Relaxed structures: CoNiAl

A uniaxial stress strained CoNiAl along [110]. Positive strain is tensile. The atoms and the rest of the lattice relaxed, so that the only stress is the imposed one.

CoNiAl (I4mm), spin-polarized, unstable to distortion according to a learned potential, relaxed in PBE (VASP):
{"group": "I4mm", "cell": {"a": 2.839, "c": 8.65}, "sites": [["Al", "2a", 0, 0, 0.3338], ["Co", "2a", 0, 0, 0.9984], ["Ni", "2a", 0, 0, 0.6679]]}

CoNiAl (I4mm), -1.5% uniaxial strain along [110], spin-polarized, relaxed in PBE (VASP):
{"group": "Fmm2", "cell": {"a": 3.955, "b": 3.961, "c": 8.856}, "sites": [["Al", "4a", 0, 0, 0.666], ["Co", "4a", 0, 0, 0.002], ["Ni", "4a", 0, 0, 0.332]]}

CoNiAl (I4mm), +1.5% uniaxial strain along [110], spin-polarized, relaxed in PBE (VASP):
{"group": "Fmm2", "cell": {"a": 4.039, "b": 4.076, "c": 8.519}, "sites": [["Al", "4a", 0, 0, 0.3337], ["Co", "4a", 0, 0, 0.9985], ["Ni", "4a", 0, 0, 0.6678]]}

CoNiAl (I4mm), +3% uniaxial strain along [110], spin-polarized, relaxed in PBE (VASP):
{"group": "Fmm2", "cell": {"a": 4.059, "b": 4.136, "c": 8.403}, "sites": [["Al", "4a", 0, 0, 0.3337], ["Co", "4a", 0, 0, 0.9987], ["Ni", "4a", 0, 0, 0.6676]]}

CoNiAl (I4mm), +3% uniaxial strain along [110], other dimensions held, spin-polarized, relaxed in PBE (VASP):
{"group": "Fmm2", "cell": {"a": 4.015, "b": 4.136, "c": 8.65}, "sites": [["Al", "4a", 0, 0, 0.3336], ["Co", "4a", 0, 0, 0.9987], ["Ni", "4a", 0, 0, 0.6677]]}
